Orthorhombic Ag2MgGeTe4 from first principles

Ag2MgGeTe4 was modelled from Ag2ZnGeS4 (I-4) by replacing Zn by Mg, then rearranging the Mg and Ag atoms into a pattern of space group Ama2, then replacing S by Te.

Method
Structure relaxed by PBEsol in the program VASP. Relaxed separately: the machine-learned potential PET-MAD-S 1.6+D3(BJ).

Computing times, on virtual CPUs of a shared server
Method | k-points | One run
PBEsol (VASP) | 4×4×3 | 3.2 min on 4 CPUs
PET-MAD-S 1.6+D3(BJ) | n/a | under 1 s on 1 CPU
One run is the wall time to compute the 16-atom cell from scratch, at fixed geometry with those k-points, plus any analysis of its bands, orbitals and charges, which differs between methods.

Properties
Property | Method and value
Formation energy (eV/atom) | PBEsol gives −0.209, PET-MAD-S 1.6+D3(BJ) gives −0.305
Volume per atom (Å³) | PBEsol gives 31.08, PET-MAD-S 1.6+D3(BJ) gives 31.35
Bulk modulus (GPa) | PET-MAD-S 1.6+D3(BJ) gives 44

It has no band gap in PBEsol.

Stability
At 0 K, PET-MAD-S 1.6+D3(BJ) finds no imaginary vibration in a supercell of 64 atoms.

Structure
Orthorhombic, Ama2 (No. 40), with a = 8.976 Å, b = 8.923 Å, c = 12.416 Å
Te 4b (3/4, 0.006, 0.1227), 4b (1/4, 0.012, 0.6337), 8c (0.010, 0.245, 0.8709)
Mg 4a (0, 0, 0.4982)
Ag 4a (0, 0, 0.0026), 4b (1/4, 0.243, 0.2513)
Ge 4b (3/4, 0.237, 0.2497)

Mg has 4 Te at 2.78 to 2.81 Å; Ag has 4 Te at 2.69 to 2.81 Å; Ge has 4 Te at 2.60 to 2.67 Å.